Zr2TiMoN4 (I-4m2)

The starting structure is that of TiN (Fm-3m), with 1/2 of the Ti replaced by Zr and 1/4 of the Ti replaced by Mo in one ordered arrangement.

Method
The geometry is from r2SCAN (our DFT code, 500 eV cutoff) under symmetry constraints. Values from PBEsol (our DFT code) and the machine-learned potential PET-OMAD-S follow a separate relaxation.

Computing times, on virtual CPUs of a shared Intel Xeon (Granite Rapids) server
Method | k-points | One run
r2SCAN (our DFT code) | 12×12×12 | 2.3 min on 2 CPUs
r2SCAN (VASP) | 12×12×12 | not given
PBEsol (our DFT code) | 12×12×12 | 2.1 min on 1 CPU
SCAN (VASP) | 12×12×12 | not given
PET-OMAD-S | n/a | under 1 s on 1 CPU
One run is the wall time to compute the 8-atom cell from scratch, at fixed geometry with those k-points, plus any analysis of its bands, orbitals and charges, which differs between methods.

A machine-learned potential finds that this structure, once disturbed, distorts and gains at least 15 meV per atom. The density of states is a broadened average over interpolated bands, and can be 20% or more from the value at the Fermi level itself.

Structure
{"space_group": "I-4m2 (No. 119)", "abc_angstrom": [4.461, 4.461, 8.817], "angles": [90, 90, 90], "sites": [["N", "4e", 0, 0, 0.2512], ["N", "4f", 0.5, 0, 0.0084], ["Ti", "2d", 0.5, 0, 0.25], ["Zr", "2c", 0, 0.5, 0.25], ["Zr", "2b", 0, 0, 0.5], ["Mo", "2a", 0, 0, 0]]}

Stability
At 0 K, PBEsol finds it unstable, with imaginary vibration at the zone centre (down to 76i cm⁻¹).

Properties
Property | Method and value
Formation energy (eV/atom) | r2SCAN gives −1.475, PBEsol gives −1.482, PET-OMAD-S gives −1.515
Volume per atom (Å³) | r2SCAN gives 10.96, PBEsol gives 10.71, PET-OMAD-S gives 10.69
Density of states at E_F (states/eV per atom) | r2SCAN gives 0.55, PBEsol gives 0.54
Highest phonon at Γ (cm⁻¹) | PBEsol gives 576, PET-OMAD-S gives 584

It has no band gap in r2SCAN, and the states at the Fermi level are mainly Mo d and Ti d.